Relaxed structures: BaTaSe3

In BaTaSe3, one Ba atom in 6 was replaced by K, Sc or Sr. All runs used one cell of 30 atoms, in which the atoms and the lattice relaxed.

K substituting for Ba in BaTaSe3 (P63/mmc), 1 in 6, relaxed in r2SCAN (VASP):
{"group": "R32", "cell": {"a": 12.545, "c": 17.774}, "sites": [["Ba", "6c", 0, 0, 0.1672], ["Ba", "9d", 0, 0.3339, 0], ["K", "3b", 0, 0, 0.5], ["Se", "9d", 0, 0.8383, 0], ["Se", "9e", 0, 0.4945, 0.5], ["Se", "18f", 0.0027, 0.838, 0.6665], ["Se", "18f", 0.0047, 0.498, 0.8342], ["Ta", "18f", 0.0002, 0.6673, 0.5828]]}

K substituting for Ba in BaTaSe3 (P63/mmc), 1 in 6, relaxed in PBEsol (GPAW):
{"group": "R32", "cell": {"a": 12.293, "c": 17.578}, "sites": [["Ba", "6c", 0, 0, 0.1673], ["Ba", "9d", 0, 0.334, 0], ["K", "3b", 0, 0, 0.5], ["Se", "9d", 0, 0.8414, 0], ["Se", "9e", 0, 0.4917, 0.5], ["Se", "18f", 0.0018, 0.8413, 0.6668], ["Se", "18f", 0.0037, 0.4938, 0.8339], ["Ta", "18f", 0.0001, 0.6676, 0.583]]}

Sc substituting for Ba in BaTaSe3 (P63/mmc), 1 in 6, relaxed in r2SCAN (VASP):
30
Lattice="7.4327 0.6439 6.3529 -3.1364 6.8866 6.325 -3.4562 -6.1574 5.3804" pbc="T T T"
Ta 0.074 0.318 2.893
Se 0.353 2.444 4.363
Se -1.785 -0.53 4.465
Se 1.935 -0.9 4.724
Ta -3.344 -6.071 5.488
Ta 0.234 0.372 6.069
Se -1.214 -5.444 6.886
Se 2.134 1.636 7.346
Se -1.57 1.775 7.513
Ba 0.191 4.512 7.526
Se -0.638 -1.593 7.582
Se 5.854 2.116 7.707
Ba 4.023 -1.099 7.937
Se -3.191 4.869 7.986
Sc -2.774 -0.409 8.52
Ta 0.381 0.578 8.885
Ba 0.227 -4.026 9.777
Se 4.495 -3.681 10.002
Se -4.954 -0.839 10.087
Se 0.804 2.779 10.317
Se 1.696 -0.94 10.386
Se -1.693 0.305 10.742
Ba 4.249 3.143 10.779
Ba -3.027 3.367 10.987
Se 2.527 6.448 11.358
Ta 0.533 0.903 12.055
Se 2.78 1.248 13.182
Se -0.715 2.673 13.534
Se -0.072 -1.032 13.623
Ta 0.774 1.046 14.839

Sc substituting for Ba in BaTaSe3 (P63/mmc), 1 in 6, relaxed in PBEsol (GPAW):
30
Lattice="7.2966 0.5535 6.2158 -3.1171 6.698 6.1541 -3.3902 -6.0641 5.3392" pbc="T T T"
Ta 0.109 0.224 2.917
Se 0.339 2.428 4.255
Se -1.823 -0.606 4.416
Se 1.977 -0.909 4.579
Ta -3.301 -5.984 5.408
Ta 0.214 0.324 5.887
Se -1.181 -5.364 6.794
Se 2.094 1.567 7.233
Ba 0.135 4.342 7.337
Se -0.514 -1.683 7.413
Se -1.58 1.656 7.357
Se 5.668 1.935 7.585
Ba 3.95 -1.119 7.767
Se -3.185 4.643 7.771
Sc -2.69 -0.562 8.309
Ta 0.354 0.495 8.773
Ba 0.276 -4.007 9.689
Se 4.307 -3.614 9.894
Se -4.867 -0.891 9.914
Se 0.681 2.741 10.119
Se 1.739 -0.993 10.235
Se -1.699 0.185 10.536
Ba 4.11 2.964 10.487
Ba -2.989 3.203 10.724
Se 2.405 6.097 11.07
Ta 0.527 0.817 11.774
Se 2.722 1.17 12.983
Se -0.112 -1.134 13.317
Se -0.743 2.541 13.277
Ta 0.701 0.898 14.627

Sr substituting for Ba in BaTaSe3 (P63/mmc), 1 in 6, relaxed in r2SCAN (VASP):
30
Lattice="7.2629 -0.0025 5.8527 -3.6367 6.2901 5.8564 -3.6366 -6.295 5.8613" pbc="T T T"
Ta -0.029 0.014 2.965
Se -1.76 -1.318 4.39
Se 1.983 -0.84 4.378
Se -0.328 2.161 4.412
Ta -0.024 -0.008 5.822
Se -2.005 -4.864 7.347
Se 0.315 -2.154 7.309
Sr -3.644 -2.101 7.309
Ba 3.622 -2.101 7.31
Se -2.07 0.699 7.339
Se 5.23 0.789 7.304
Se 1.668 1.333 7.318
Se -3.325 4.167 7.316
Ba -0.01 4.192 7.312
Ta -0.014 -0.029 8.821
Ba 0.01 -4.212 10.249
Se 2.002 -0.864 10.25
Ba -3.646 2.119 10.246
Se -0.282 2.139 10.234
Ba 3.599 2.081 10.244
Se 1.899 4.983 10.229
Se 3.358 -4.122 10.251
Se -1.727 -1.361 10.266
Se -5.246 -0.81 10.273
Ta -0.002 -0.015 11.678
Se 0.407 -2.14 13.197
Se -2.011 0.78 13.173
Se 1.685 1.352 13.167
Ta 0.008 0.005 14.679
Ta -0.014 0.007 17.536
